La3Pt7Pd2 (R-3m)

La3Pt7Pd2 was modelled from La3Ir7Pd2 (R-3m) by replacing Ir by Pt.

Method
Our DFT code relaxed the cell in r2SCAN, with our DFT code's soft PAW datasets, plane waves to 500 eV, Gaussian smearing of 0.1 eV. A copy was also relaxed with the hybrid HSE06 (our DFT code), PBEsol (our DFT code) and the machine-learned potential PET-OMat-S.

Computing times, on virtual CPUs of a shared AMD EPYC server
Method | k-points | One run
r2SCAN (our DFT code) | 6×6×6 | 96 s on 1 CPU
r2SCAN (GPAW) | 6×6×6 | not given
PBEsol (our DFT code) | 6×6×6 | 55 s on 1 CPU
r2SCAN (our DFT code, second run) | 6×6×6 | 52 s on 1 CPU
HSE06 (our DFT code) | 6×6×6 | 81 s on 12 CPUs
PET-OMat-S | n/a | under 1 s on 1 CPU
One run is the wall time to compute the 12-atom cell from scratch, at fixed geometry with those k-points, plus any analysis of its bands, orbitals and charges, which differs between methods.

HSE06 tends to make a metal's bands too wide and its moments too large, so a GGA is often nearer to measurement. The density of states is a broadened average over interpolated bands, and can be 20% or more from the value at the Fermi level itself.

Structure
data_La3Pt7Pd2
_symmetry_space_group_name_H-M 'R-3m'
_symmetry_Int_Tables_number 166
_cell_length_a 5.448
_cell_length_b 5.448
_cell_length_c 27.021
_cell_angle_alpha 90
_cell_angle_beta 90
_cell_angle_gamma 120
loop_
_atom_site_label
_atom_site_fract_x
_atom_site_fract_y
_atom_site_fract_z
Pd1 0 0 0.3326
La1 0 0 0
La2 0 0 0.1389
Pt1 0 0 0.5
Pt2 0.5012 0.0024 0.0841

Properties
Property | r2SCAN | HSE06 | PBEsol | PET-OMat-S
Formation energy (eV/atom) | −1.005 | −1.066 | −0.911 | −0.951
Volume per atom (Å³) | 19.29 | 19.22 | 18.78 | 19.58
Bulk modulus (GPa) | n/a | n/a | 171 | 141
Density of states within 0.4 eV of E_F (states/eV per atom) | 0.60 | 0.50 | 0.64 | n/a
Shear modulus (GPa) | n/a | n/a | 59 | 53
Debye temperature from elasticity (K) | n/a | n/a | 253 | 241

It has no band gap in r2SCAN. It has none in HSE06 either.

Stability
At 0 K, PET-OMat-S finds no imaginary vibration in a supercell of 48 atoms.